Tetragonal AgAuHgSiTe4 from first principles

This crystal was derived from Ag2HgSiTe4 (I-42m; itself made from Cu2CdSiTe4 by substitution) by replacing 50% of the Ag by Au in an ordered pattern.

The geometry is from LDA (GPAW, 550 eV cutoff) under symmetry constraints. Single-point runs followed with the hybrid HSE06 (VASP). Values from the machine-learned potential PET-OMAD-S and r2SCAN (VASP) follow a separate relaxation.

Computing times, on virtual CPUs of a shared server
Method | k-points | One run
LDA (GPAW) | 5×5×5 | 2.6 min on 2 CPUs
r2SCAN (VASP) | 5×5×5 | not given
HSE06 (VASP) | 3×3×3 | not given
PET-OMAD-S | n/a | under 1 s on 1 CPU
One run is the wall time to compute the 8-atom cell from scratch, at fixed geometry with those k-points, plus any analysis of its bands, orbitals and charges, which differs between methods.

Spin-orbit coupling is left out of the properties listed below, though the crystal holds Hg and Te.

Band gap (eV): LDA gives 0.00, HSE06 gives 0.36, r2SCAN gives 0.00
Formation energy (eV/atom): LDA gives −0.049, PET-OMAD-S gives −0.021, r2SCAN gives −0.103
Volume per atom (Å³): LDA gives 29.38, PET-OMAD-S gives 30.62, r2SCAN gives 31.26
Bulk modulus (GPa): LDA gives 58, PET-OMAD-S gives 49

It has no band gap in LDA.

At 0 K, LDA finds no imaginary vibration at the zone centre, though local-orbital LDA in the program SIESTA finds a vibration that is very soft or unstable.

The crystal is tetragonal (I-4). Its primitive cell in fractional coordinates:
a, b, c = 7.502, 7.502, 7.502 Å; α, β, γ = 131.03°, 131.03°, 71.76°
Si 0.5 0.5 0
Au 0.75 0.25 0.5
Ag 0.25 0.75 0.5
Te 0.8552 0.3945 0.9984
Te 0.3961 0.8568 0.0016
Te 0.1432 0.1448 0.5393
Te 0.6055 0.6039 0.4607
Hg 0 0 0

Si has 4 Te at 2.54 Å; Ag has 4 Te at 2.68 Å; Hg has 4 Te at 2.82 Å.